Relaxed structures: TaSi4C5

In TaSi4C5, one C atom in 20 (site 3 of 5) was replaced by B, N or P. All runs used one cell of 40 atoms, in which the atoms and the lattice relaxed.

TaSi4C5 (P3m1), relaxed in r2SCAN (VASP):
{"group": "P3m1", "cell": {"a": 3.138, "c": 13.073}, "sites": [["C", "1a", 0, 0, 0.0682], ["C", "1a", 0, 0, 0.4502], ["C", "1b", "1/3", "2/3", 0.2577], ["C", "1b", "1/3", "2/3", 0.8327], ["C", "1c", "2/3", "1/3", 0.6417], ["Si", "1a", 0, 0, 0.2118], ["Si", "1a", 0, 0, 0.5966], ["Si", "1b", "1/3", "2/3", 0.4046], ["Si", "1c", "2/3", "1/3", 0.7887], ["Ta", "1b", "1/3", "2/3", 0.9979]]}

B substituting for C (site 3 of 5) in TaSi4C5 (P3m1), 1 in 20, relaxed in r2SCAN (VASP):
{"group": "P3m1", "cell": {"a": 6.287, "c": 13.097}, "sites": [["B", "1a", 0, 0, 0.1507], ["C", "1a", 0, 0, 0.7465], ["C", "1b", "1/3", "2/3", 0.5495], ["C", "1b", "1/3", "2/3", 0.9263], ["C", "1c", "2/3", "1/3", 0.3609], ["C", "3d", 0.1663, 0.3325, 0.3587], ["C", "3d", 0.3323, 0.1662, 0.5504], ["C", "3d", 0.3544, 0.1772, 0.9329], ["C", "3d", 0.5003, 0.0006, 0.7409], ["C", "3d", 0.5011, 0.0021, 0.1704], ["Si", "1a", 0, 0, 0.5975], ["Si", "1b", "1/3", "2/3", 0.4033], ["Si", "1b", "1/3", "2/3", 0.7852], ["Si", "1c", "2/3", "1/3", 0.2152], ["Si", "3d", 0.1688, 0.3376, 0.2112], ["Si", "3d", 0.3319, 0.166, 0.4045], ["Si", "3d", 0.3386, 0.1693, 0.789], ["Si", "3d", 0.5002, 0.0004, 0.5953], ["Ta", "1a", 0, 0, 0.9854], ["Ta", "3d", 0.0138, 0.5069, 0.0065]]}

B substituting for C (site 3 of 5) in TaSi4C5 (P3m1), 1 in 20, relaxed in PBEsol (VASP):
{"group": "P3m1", "cell": {"a": 6.276, "c": 13.098}, "sites": [["B", "1a", 0, 0, 0.1477], ["C", "1a", 0, 0, 0.7468], ["C", "1b", "1/3", "2/3", 0.5491], ["C", "1b", "1/3", "2/3", 0.9277], ["C", "1c", "2/3", "1/3", 0.3616], ["C", "3d", 0.166, 0.332, 0.3585], ["C", "3d", 0.3321, 0.166, 0.5507], ["C", "3d", 0.3559, 0.178, 0.9327], ["C", "3d", 0.5001, 0.0002, 0.7409], ["C", "3d", 0.5015, 0.003, 0.1707], ["Si", "1a", 0, 0, 0.5977], ["Si", "1b", "1/3", "2/3", 0.4027], ["Si", "1b", "1/3", "2/3", 0.7858], ["Si", "1c", "2/3", "1/3", 0.2157], ["Si", "3d", 0.1688, 0.3377, 0.2112], ["Si", "3d", 0.3319, 0.1659, 0.4047], ["Si", "3d", 0.339, 0.1695, 0.7888], ["Si", "3d", 0.5, 0.0001, 0.5952], ["Ta", "1a", 0, 0, 0.9822], ["Ta", "3d", 0.0123, 0.5061, 0.0076]]}

N substituting for C (site 3 of 5) in TaSi4C5 (P3m1), 1 in 20, relaxed in r2SCAN (VASP):
{"group": "P3m1", "cell": {"a": 6.244, "c": 13.124}, "sites": [["C", "1a", 0, 0, 0.7403], ["C", "1b", "1/3", "2/3", 0.5486], ["C", "1b", "1/3", "2/3", 0.9313], ["C", "1c", "2/3", "1/3", 0.3585], ["C", "3d", 0.0002, 0.5001, 0.7413], ["C", "3d", 0.1659, 0.3317, 0.3578], ["C", "3d", 0.3273, 0.1636, 0.93], ["C", "3d", "1/3", "1/6", 0.5492], ["C", "3d", 0.5004, 0.0008, 0.1687], ["N", "1a", 0, 0, 0.175], ["Si", "1a", 0, 0, 0.595], ["Si", "1b", "1/3", "2/3", 0.4032], ["Si", "1b", "1/3", "2/3", 0.7883], ["Si", "1c", "2/3", "1/3", 0.2123], ["Si", "3d", 0, 0.5, 0.5953], ["Si", "3d", 0.1684, 0.3368, 0.2128], ["Si", "3d", 0.3323, 0.1662, 0.7874], ["Si", "3d", 0.3341, 0.167, 0.4041], ["Ta", "1a", 0, 0, 0.0045], ["Ta", "3d", 0.5013, 0.0027, 0.0012]]}

N substituting for C (site 3 of 5) in TaSi4C5 (P3m1), 1 in 20, relaxed in PBEsol (VASP):
{"group": "P3m1", "cell": {"a": 6.238, "c": 13.114}, "sites": [["C", "1a", 0, 0, 0.7399], ["C", "1b", "1/3", "2/3", 0.5488], ["C", "1b", "1/3", "2/3", 0.9329], ["C", "1c", "2/3", "1/3", 0.3581], ["C", "3d", 0.0004, 0.5002, 0.7418], ["C", "3d", 0.1659, 0.3318, 0.3578], ["C", "3d", 0.3251, 0.1626, 0.9302], ["C", "3d", 0.3336, 0.1668, 0.5493], ["C", "3d", 0.5002, 0.0005, 0.1675], ["N", "1a", 0, 0, 0.1745], ["Si", "1a", 0, 0, 0.5947], ["Si", "1b", "1/3", "2/3", 0.4031], ["Si", "1b", "1/3", "2/3", 0.789], ["Si", "1c", "2/3", "1/3", 0.2117], ["Si", "3d", 0.0001, 0.5001, 0.5954], ["Si", "3d", 0.1684, 0.3369, 0.2128], ["Si", "3d", 0.3316, 0.1658, 0.7873], ["Si", "3d", 0.3343, 0.1672, 0.4039], ["Ta", "1a", 0, 0, 0.006], ["Ta", "3d", 0.5024, 0.0048, 0.0011]]}

P substituting for C (site 3 of 5) in TaSi4C5 (P3m1), 1 in 20, relaxed in r2SCAN (VASP):
{"group": "P3m1", "cell": {"a": 6.294, "c": 13.289}, "sites": [["C", "1a", 0, 0, 0.7457], ["C", "1b", "1/3", "2/3", 0.5512], ["C", "1b", "1/3", "2/3", 0.9287], ["C", "1c", "2/3", "1/3", 0.3613], ["C", "3d", 0.0011, 0.5005, 0.7386], ["C", "3d", 0.1676, 0.3352, 0.3629], ["C", "3d", 0.3326, 0.1663, 0.5507], ["C", "3d", 0.3593, 0.1797, 0.9257], ["C", "3d", 0.5006, 0.0011, 0.1706], ["P", "1a", 0, 0, 0.1522], ["Si", "1a", 0, 0, 0.5975], ["Si", "1b", "1/3", "2/3", 0.4096], ["Si", "1b", "1/3", "2/3", 0.7861], ["Si", "1c", "2/3", "1/3", 0.2153], ["Si", "3d", 0.0002, 0.5001, 0.5959], ["Si", "3d", 0.1807, 0.3614, 0.2201], ["Si", "3d", 0.3337, 0.1668, 0.4067], ["Si", "3d", 0.3418, 0.1709, 0.7859], ["Ta", "1a", 0, 0, 0.9682], ["Ta", "3d", 0.0061, 0.503, 0.0044]]}

P substituting for C (site 3 of 5) in TaSi4C5 (P3m1), 1 in 20, relaxed in PBEsol (VASP):
{"group": "P3m1", "cell": {"a": 6.285, "c": 13.275}, "sites": [["C", "1a", 0, 0, 0.7468], ["C", "1b", "1/3", "2/3", 0.5513], ["C", "1b", "1/3", "2/3", 0.9275], ["C", "1c", "2/3", "1/3", 0.3615], ["C", "3d", 0.001, 0.5005, 0.7387], ["C", "3d", 0.1675, 0.3351, 0.3628], ["C", "3d", 0.3323, 0.1662, 0.5509], ["C", "3d", 0.3608, 0.1804, 0.9268], ["C", "3d", 0.5012, 0.0023, 0.1695], ["P", "1a", 0, 0, 0.1507], ["Si", "1a", 0, 0, 0.598], ["Si", "1b", "1/3", "2/3", 0.4093], ["Si", "1b", "1/3", "2/3", 0.7855], ["Si", "1c", "2/3", "1/3", 0.2154], ["Si", "3d", 0.0001, 0.5, 0.5958], ["Si", "3d", 0.1813, 0.3626, 0.2199], ["Si", "3d", 0.3333, 0.1667, 0.4066], ["Si", "3d", 0.3423, 0.1711, 0.7863], ["Ta", "1a", 0, 0, 0.9676], ["Ta", "3d", 0.0087, 0.5044, 0.005]]}
